Relaxed structures: GaAlAs2

Biaxial strain was applied to GaAlAs2 in the (100) plane. Positive strain is tensile. Indices refer to the conventional cell of the ordered crystal (P-4m2). On the cubic axes of the simpler crystal in which Al and Ga aren't told apart, (100) is of the type {110}. The atoms and the rest of the lattice relaxed, so that the only stress is the imposed one.

GaAlAs2 (P-4m2), relaxed in optPBE-vdW (VASP):
{"group": "P-4m2", "cell": {"a": 4.076, "c": 5.751}, "sites": [["Al", "1c", 0.5, 0.5, 0.5], ["As", "2g", 0, 0.5, 0.2522], ["Ga", "1a", 0, 0, 0]]}

GaAlAs2 (P-4m2), relaxed in LDA (SIESTA):
{"group": "P-4m2", "cell": {"a": 3.999, "c": 5.642}, "sites": [["Al", "1c", 0.5, 0.5, 0.5], ["As", "2g", 0, 0.5, 0.2507], ["Ga", "1a", 0, 0, 0]]}

GaAlAs2 (P-4m2), -0.75% biaxial strain in the (100) plane, relaxed in r2SCAN (VASP):
{"group": "Pmm2", "cell": {"a": 3.983, "b": 4.031, "c": 5.622}, "sites": [["Al", "1d", 0.5, 0.5, 0.5009], ["As", "1b", 0, 0.5, 0.2501], ["As", "1c", 0.5, 0, 0.7482], ["Ga", "1a", 0, 0, 0.0008]]}

GaAlAs2 (P-4m2), -0.75% biaxial strain in the (100) plane, relaxed in PBEsol (GPAW):
{"group": "Pmm2", "cell": {"a": 3.995, "b": 4.044, "c": 5.635}, "sites": [["Al", "1d", 0.5, 0.5, 0.501], ["As", "1b", 0, 0.5, 0.2505], ["As", "1c", 0.5, 0, 0.7476], ["Ga", "1a", 0, 0, 0.0009]]}

GaAlAs2 (P-4m2), -0.75% biaxial strain in the (100) plane, relaxed in optPBE-vdW (VASP):
{"group": "Pmm2", "cell": {"a": 4.046, "b": 4.093, "c": 5.708}, "sites": [["Al", "1d", 0.5, 0.5, 0.5008], ["As", "1b", 0, 0.5, 0.2514], ["As", "1c", 0.5, 0, 0.747], ["Ga", "1a", 0, 0, 0.0008]]}

GaAlAs2 (P-4m2), -0.75% biaxial strain in the (100) plane, relaxed in LDA (SIESTA):
{"group": "Pmm2", "cell": {"a": 3.969, "b": 4.017, "c": 5.6}, "sites": [["Al", "1d", 0.5, 0.5, 0.5009], ["As", "1b", 0, 0.5, 0.2498], ["As", "1c", 0.5, 0, 0.7483], ["Ga", "1a", 0, 0, 0.0009]]}

GaAlAs2 (P-4m2), -1.5% biaxial strain in the (100) plane, relaxed in r2SCAN (VASP):
{"group": "Pmm2", "cell": {"a": 3.953, "b": 4.05, "c": 5.579}, "sites": [["Al", "1d", 0.5, 0.5, 0.5019], ["As", "1b", 0, 0.5, 0.2492], ["As", "1c", 0.5, 0, 0.7472], ["Ga", "1a", 0, 0, 0.0017]]}

GaAlAs2 (P-4m2), -1.5% biaxial strain in the (100) plane, relaxed in PBEsol (GPAW):
{"group": "Pmm2", "cell": {"a": 3.965, "b": 4.065, "c": 5.593}, "sites": [["Al", "1d", 0.5, 0.5, 0.502], ["As", "1b", 0, 0.5, 0.2495], ["As", "1c", 0.5, 0, 0.7465], ["Ga", "1a", 0, 0, 0.0019]]}

GaAlAs2 (P-4m2), -1.5% biaxial strain in the (100) plane, relaxed in optPBE-vdW (VASP):
{"group": "Pmm2", "cell": {"a": 4.015, "b": 4.111, "c": 5.665}, "sites": [["Al", "1d", 0.5, 0.5, 0.5018], ["As", "1b", 0, 0.5, 0.2505], ["As", "1c", 0.5, 0, 0.746], ["Ga", "1a", 0, 0, 0.0017]]}

GaAlAs2 (P-4m2), -1.5% biaxial strain in the (100) plane, relaxed in LDA (SIESTA):
{"group": "Pmm2", "cell": {"a": 3.939, "b": 4.037, "c": 5.558}, "sites": [["Al", "1d", 0.5, 0.5, 0.502], ["As", "1b", 0, 0.5, 0.2489], ["As", "1c", 0.5, 0, 0.7472], ["Ga", "1a", 0, 0, 0.0019]]}

GaAlAs2 (P-4m2), -2.25% biaxial strain in the (100) plane, relaxed in r2SCAN (VASP):
{"group": "Pmm2", "cell": {"a": 3.923, "b": 4.07, "c": 5.537}, "sites": [["Al", "1d", 0.5, 0.5, 0.503], ["As", "1b", 0, 0.5, 0.2482], ["As", "1c", 0.5, 0, 0.7461], ["Ga", "1a", 0, 0, 0.0027]]}

GaAlAs2 (P-4m2), -2.25% biaxial strain in the (100) plane, relaxed in PBEsol (GPAW):
{"group": "Pmm2", "cell": {"a": 3.935, "b": 4.087, "c": 5.55}, "sites": [["Al", "1d", 0.5, 0.5, 0.5032], ["As", "1b", 0, 0.5, 0.2485], ["As", "1c", 0.5, 0, 0.7452], ["Ga", "1a", 0, 0, 0.003]]}

GaAlAs2 (P-4m2), -2.25% biaxial strain in the (100) plane, relaxed in optPBE-vdW (VASP):
{"group": "Pmm2", "cell": {"a": 3.985, "b": 4.13, "c": 5.622}, "sites": [["Al", "1d", 0.5, 0.5, 0.5028], ["As", "1b", 0, 0.5, 0.2496], ["As", "1c", 0.5, 0, 0.745], ["Ga", "1a", 0, 0, 0.0026]]}

GaAlAs2 (P-4m2), -2.25% biaxial strain in the (100) plane, relaxed in LDA (SIESTA):
{"group": "Pmm2", "cell": {"a": 3.909, "b": 4.058, "c": 5.515}, "sites": [["Al", "1d", 0.5, 0.5, 0.5032], ["As", "1b", 0, 0.5, 0.2479], ["As", "1c", 0.5, 0, 0.746], ["Ga", "1a", 0, 0, 0.003]]}

GaAlAs2 (P-4m2), -2.25% biaxial strain in the (100) plane, other dimensions held, relaxed in r2SCAN (VASP):
{"group": "Pmm2", "cell": {"a": 3.923, "b": 4.013, "c": 5.537}, "sites": [["Al", "1d", 0.5, 0.5, 0.5019], ["As", "1b", 0, 0.5, 0.2491], ["As", "1c", 0.5, 0, 0.7473], ["Ga", "1a", 0, 0, 0.0017]]}

GaAlAs2 (P-4m2), -2.25% biaxial strain in the (100) plane, other dimensions held, relaxed in PBEsol (GPAW):
{"group": "Pmm2", "cell": {"a": 3.935, "b": 4.025, "c": 5.55}, "sites": [["Al", "1d", 0.5, 0.5, 0.502], ["As", "1b", 0, 0.5, 0.2496], ["As", "1c", 0.5, 0, 0.7465], ["Ga", "1a", 0, 0, 0.0019]]}

GaAlAs2 (P-4m2), -2.25% biaxial strain in the (100) plane, other dimensions held, relaxed in optPBE-vdW (VASP):
{"group": "Pmm2", "cell": {"a": 3.985, "b": 4.077, "c": 5.622}, "sites": [["Al", "1d", 0.5, 0.5, 0.5018], ["As", "1b", 0, 0.5, 0.2504], ["As", "1c", 0.5, 0, 0.7461], ["Ga", "1a", 0, 0, 0.0017]]}

GaAlAs2 (P-4m2), -2.25% biaxial strain in the (100) plane, other dimensions held, relaxed in LDA (SIESTA):
{"group": "Pmm2", "cell": {"a": 3.909, "b": 3.999, "c": 5.515}, "sites": [["Al", "1d", 0.5, 0.5, 0.502], ["As", "1b", 0, 0.5, 0.2489], ["As", "1c", 0.5, 0, 0.7473], ["Ga", "1a", 0, 0, 0.0019]]}
